Relaxed structures: TaNbV2O10

One point defect at a time was put into TaNbV2O10: O vacancy (site 1 of 10); V vacancy (5-fold site); V vacancy (8-fold site). The perfect cell has 28 atoms. Its lattice was held, and the atoms relaxed.

TaNbV2O10 (P1), relaxed in HSE06:
28
Lattice="0 -7.4019 0 7.2532 -1.8505 -0.2716 3.0408 1.8505 6.696" pbc="T T T"
O 0.177 -7.403 -0.007
O 0.177 -3.702 -0.007
O 4.716 -5.551 0.623
O 4.716 -1.85 0.623
V 1.806 -7.398 0.661
V 1.806 -3.697 0.661
O 1.942 -5.551 1.135
O 1.942 -1.85 1.135
O 3.191 -3.701 2.068
O 3.191 0 2.068
O 7.661 -5.55 2.347
O 7.661 -1.85 2.347
V 3.344 -5.558 2.525
V 3.344 -1.857 2.525
O 4.973 -5.553 3.226
O 4.973 -1.852 3.226
Nb 6.765 -5.551 3.803
Nb 6.765 -1.85 3.803
O 2.508 -5.553 3.866
O 2.508 -1.852 3.866
O 7.016 -3.701 4.426
O 7.016 0 4.426
O 8.464 -5.551 5.225
O 8.464 -1.85 5.225
Ta 8.661 -3.701 5.834
Ta 8.661 0 5.834
O 5.688 -5.549 6.026
O 5.688 -1.848 6.026

TaNbV2O10 (started in P1), relaxed in PBEsol (doubtful: it relaxed to a cell whose proportions differ from the given one's by over 8%):
{"group": "Cm", "cell": {"a": 14.468, "b": 3.708, "c": 7.882, "beta": 121.99}, "sites": [["Nb", "2a", 0.3605, 0.5, 0.4002], ["O", "2a", 0.0109, 0, 0.4996], ["O", "2a", 0.1435, 0, 0.8795], ["O", "2a", 0.157, 0, 0.4107], ["O", "2a", 0.1807, 0.5, 0.1872], ["O", "2a", 0.186, 0.5, 0.6792], ["O", "2a", 0.3152, 0, 0.8209], ["O", "2a", 0.3163, 0, 0.311], ["O", "2a", 0.3423, 0.5, 0.0895], ["O", "2a", 0.3568, 0.5, 0.6179], ["O", "2a", 0.4889, 0.5, 0.0001], ["Ta", "2a", 0.1409, 0, 0.1013], ["V", "2a", 0.1559, 0, 0.6156], ["V", "2a", 0.3453, 0.5, 0.8874]]}

TaNbV2O10 (P1), relaxed in r2SCAN:
28
Lattice="0 -7.4194 0 7.2503 -1.8549 -0.162 3.1396 1.8549 6.6657" pbc="T T T"
V 1.791 -7.417 0.701
O 4.697 -5.564 0.704
V 1.791 -3.708 0.701
O 4.697 -1.855 0.704
O 1.946 -5.564 1.159
O 1.946 -1.855 1.159
O 3.232 -3.71 2.089
O 3.232 0 2.089
O 7.734 -5.565 2.403
O 7.734 -1.855 2.403
V 3.399 -5.568 2.53
V 3.399 -1.859 2.53
O 5.025 -5.564 3.271
O 5.025 -1.854 3.271
O 2.542 -5.565 3.894
Nb 6.814 -5.564 3.874
O 2.542 -1.855 3.894
Nb 6.814 -1.855 3.874
O 7.082 -3.71 4.483
O 7.082 0 4.483
O 8.545 -5.564 5.29
O 8.545 -1.855 5.29
Ta 8.758 -3.71 5.874
Ta 8.758 0 5.874
O 5.799 -5.564 6.017
O 5.799 -1.855 6.017
O 3.309 -5.564 6.649
O 3.309 -1.855 6.649

A neutral O vacancy (site 1 of 10) in TaNbV2O10 (P1), 28-atom cell, spin-polarized, relaxed in HSE06:
27
Lattice="0 -7.4019 0 7.2532 -1.8505 -0.2716 3.0408 1.8505 6.696" pbc="T T T"
O 0.126 -3.738 0.063
O 0.169 0.006 0.164
O 4.675 -5.553 0.484
V 1.897 -7.389 0.578
O 4.669 -1.845 0.55
V 1.615 -3.686 0.966
O 1.875 -5.643 1.175
O 1.882 -1.752 1.177
O 3.256 -7.347 1.978
O 3.164 -3.776 2.042
O 7.756 -5.549 2.319
V 3.36 -5.587 2.48
V 3.331 -1.831 2.494
O 5.065 -5.555 3.111
O 5.16 -1.849 3.154
Nb 6.777 -5.557 3.77
O 2.618 -5.609 3.883
O 2.6 -1.803 3.929
O 7.07 -7.414 4.333
O 7.058 -3.683 4.309
Nb 6.384 -1.84 4.435
O 8.481 -5.572 5.168
O 8.458 -1.829 5.229
Ta 8.694 -3.707 5.736
Ta 8.721 0.007 5.829
O 5.674 -5.543 5.862
O 5.569 -1.833 5.985

A neutral O vacancy (site 1 of 10) in TaNbV2O10 (P1), 28-atom cell, spin-polarized, relaxed in PBEsol (doubtful: it relaxed to a cell whose proportions differ from the given one's by over 8%):
27
Lattice="0 -7.4158 0 7.2331 -1.854 -0.1209 3.1693 1.854 6.6331" pbc="T T T"
O 0.116 -3.73 0.066
O 0.128 0.005 0.214
V 1.869 -7.359 0.632
O 4.613 -5.569 0.622
O 4.599 -1.867 0.631
V 1.639 -3.627 1.055
O 1.888 -5.629 1.211
O 1.864 -1.748 1.21
O 3.242 -7.405 2.024
O 3.292 -3.76 2.049
V 3.391 -1.9 2.42
V 3.423 -5.609 2.46
O 7.864 -5.538 2.455
O 5.149 -5.624 3.136
O 5.168 -1.833 3.175
O 2.716 -5.578 3.937
Nb 6.789 -5.57 3.919
O 2.666 -1.875 3.88
O 7.144 -3.671 4.344
O 7.183 -7.45 4.352
Nb 6.476 -1.846 4.426
O 8.558 -5.58 5.265
O 8.563 -1.848 5.271
O 5.78 -5.533 5.806
Ta 8.823 -3.717 5.817
Ta 8.845 -0.004 5.849
O 5.691 -1.812 6.009

A neutral O vacancy (site 1 of 10) in TaNbV2O10 (P1), 28-atom cell, spin-polarized, relaxed in r2SCAN:
27
Lattice="0 -7.4194 0 7.2503 -1.8549 -0.162 3.1396 1.8549 6.6657" pbc="T T T"
O 0.12 -3.784 0.074
O 0.129 0.003 0.208
V 1.865 -7.371 0.619
O 4.643 -5.562 0.583
O 4.607 -1.869 0.601
V 1.634 -3.644 0.998
O 1.872 -5.658 1.212
O 1.868 -1.734 1.224
O 3.276 -7.377 2.02
O 3.205 -3.792 2.035
O 7.815 -5.534 2.42
V 3.423 -5.62 2.496
V 3.399 -1.868 2.46
O 5.113 -5.577 3.148
O 5.226 -1.86 3.134
O 2.676 -5.599 3.938
Nb 6.81 -5.566 3.877
O 2.691 -1.849 3.928
O 7.172 -7.44 4.356
O 7.155 -3.684 4.361
Nb 6.477 -1.846 4.418
O 8.551 -5.584 5.256
O 8.564 -1.845 5.285
O 5.754 -5.539 5.846
Ta 8.799 -3.72 5.81
Ta 8.815 -0.001 5.865
O 5.654 -1.807 5.974

A neutral V vacancy (5-fold site) in TaNbV2O10 (P1), 28-atom cell, spin-polarized, relaxed in HSE06 (doubtful):
27
Lattice="0 -7.4019 0 7.2532 -1.8505 -0.2716 3.0408 1.8505 6.696" pbc="T T T"
O 5.165 -1.845 0.522
O 4.627 -5.604 0.609
V 1.816 -3.511 0.734
O 2.06 -1.863 1.144
O 2.007 -5.426 1.208
O 7.808 -5.636 2.207
O 3.296 -3.628 2.158
O 3.473 -0.007 2.242
O 7.449 -1.801 2.394
V 3.456 -5.807 2.487
V 3.235 -1.971 2.611
O 5.131 -5.542 3.204
O 4.862 -1.844 3.362
Nb 6.89 -5.537 3.662
O 2.604 -5.633 3.891
O 2.322 -1.874 3.914
Nb 6.628 -1.887 3.867
O 6.937 -3.769 4.444
O 6.962 0.052 4.508
O 8.518 -5.539 5.153
O 8.417 -1.893 5.184
Ta 8.663 -0.023 5.561
Ta 8.662 -3.707 5.84
O 4.662 -5.371 6.016
O 5.709 -1.871 6.093
O 3.602 -5.539 6.514
O 3.175 -1.746 6.679

A neutral V vacancy (5-fold site) in TaNbV2O10 (P1), 28-atom cell, spin-polarized, relaxed in PBEsol (doubtful: it relaxed to a cell whose proportions differ from the given one's by over 8%):
27
Lattice="0 -7.4158 0 7.2331 -1.854 -0.1209 3.1693 1.854 6.6331" pbc="T T T"
O 4.913 -1.857 0.657
O 4.707 -5.6 0.753
V 1.89 -3.617 0.775
O 2.111 -1.909 1.161
O 2.112 -5.415 1.256
O 3.423 -3.669 2.146
O 7.798 -5.538 2.287
O 3.48 -0.028 2.258
V 3.409 -5.802 2.42
O 7.603 -1.868 2.405
V 3.356 -1.977 2.524
O 5.146 -5.532 3.243
O 4.995 -1.838 3.324
Nb 6.88 -5.529 3.768
O 2.468 -1.904 3.915
Nb 6.734 -1.894 3.891
O 2.674 -5.589 3.959
O 7.014 -3.758 4.541
O 7.056 0.04 4.521
O 8.541 -5.545 5.262
O 8.534 -1.891 5.251
Ta 8.718 -0.013 5.645
Ta 8.829 -3.713 5.838
O 5.834 -1.855 5.98
O 4.686 -5.346 6.213
O 3.547 -5.511 6.584
O 3.331 -1.832 6.623

A neutral V vacancy (5-fold site) in TaNbV2O10 (P1), 28-atom cell, spin-polarized, relaxed in r2SCAN (doubtful):
27
Lattice="0 -7.4194 0 7.2503 -1.8549 -0.162 3.1396 1.8549 6.6657" pbc="T T T"
O 4.663 -5.59 0.685
V 1.831 -3.538 0.747
O 5 -1.864 0.666
O 2.098 -1.876 1.134
O 2.054 -5.444 1.21
O 3.365 -3.653 2.166
O 7.854 -5.674 2.276
O 3.525 -0.012 2.253
O 7.54 -1.761 2.419
V 3.494 -5.81 2.487
V 3.33 -1.98 2.575
O 5.167 -5.543 3.276
O 4.941 -1.854 3.408
Nb 6.927 -5.552 3.746
O 2.615 -5.618 3.898
O 2.389 -1.878 3.895
Nb 6.708 -1.887 3.91
O 7.029 -3.772 4.485
O 7.008 0.053 4.596
O 8.522 -1.88 5.247
O 8.583 -5.556 5.257
Ta 8.688 -0.016 5.682
Ta 8.793 -3.703 5.863
O 4.683 -5.387 6.057
O 5.857 -1.925 6.073
O 3.596 -5.568 6.536
O 3.305 -1.744 6.612
